Computed properties of Be2Hg2SeS3 (Pm)

This crystal was built from BeZnS2 (Pmc21) by replacing Zn by Hg, then replacing 25% of the S by Se in an ordered pattern.

Method
We optimised the atoms and lattice with plane-wave r2SCAN in our DFT code, keeping the symmetry. We then ran the hybrid HSE06 (VASP) and the hybrid HISS (our DFT code) on the result. For comparison we relaxed it with PBEsol (our DFT code).

Computing times, on virtual CPUs of a shared AMD EPYC server
Method | k-points | One run
r2SCAN (our DFT code) | 7×4×4 | 68 s on 1 CPU
PBEsol (our DFT code) | 7×4×4 | 50 s on 1 CPU
HISS (our DFT code) | 4×2×2 | 52 s on 1 CPU
HSE06 (VASP) | 4×2×2 | not given
One run is the wall time to compute the 8-atom cell from scratch, at fixed geometry with those k-points, plus any analysis of its bands, orbitals and charges, which differs between methods.

Spin-orbit coupling is left out of the properties listed below, though the crystal holds Hg. HISS is a doubly range-separated hybrid on PBE, with exact exchange only at middle range.

Structure
The crystal is monoclinic (Pm). Its primitive cell in extended XYZ format, in Å:
8
Lattice="3.7594 0 0 0 6.7913 -0.0243 0 -0.0228 6.326" pbc="T T T"
Be 1.88 2.417 3.155
Be 1.88 4.437 0.008
Se 0 1.302 3.75
S 0 5.441 0.552
S 1.88 2.606 1.048
S 1.88 4.209 4.212
Hg 0 1.159 0.045
Hg 0 5.536 3.09

Hg has 3 S at 2.54 to 2.58 and 1 Se at 2.63 to 2.64 Å.

Stability
At 0 K, r2SCAN finds no imaginary vibration at the zone centre.

Properties
Property | Method and value
Band gap (eV) | r2SCAN gives 1.39, HSE06 gives 1.99, PBEsol gives 1.00, HISS gives 2.37
Volume per atom (Å³) | r2SCAN gives 20.19, PBEsol gives 19.70
Mean static permittivity | r2SCAN gives 13.6
Bulk modulus (GPa) | PBEsol gives 72
Harmonic-mean electron mass (m_e) | r2SCAN gives 0.193, PBEsol gives 0.164
Harmonic-mean hole mass (m_e) | r2SCAN gives 0.43, PBEsol gives 0.36
Mean electronic permittivity | r2SCAN gives 6.91
Shear modulus (GPa) | PBEsol gives 30
Debye temperature from elasticity (K) | PBEsol gives 271

In r2SCAN the gap is direct; the valence edge is mainly S p and Se p.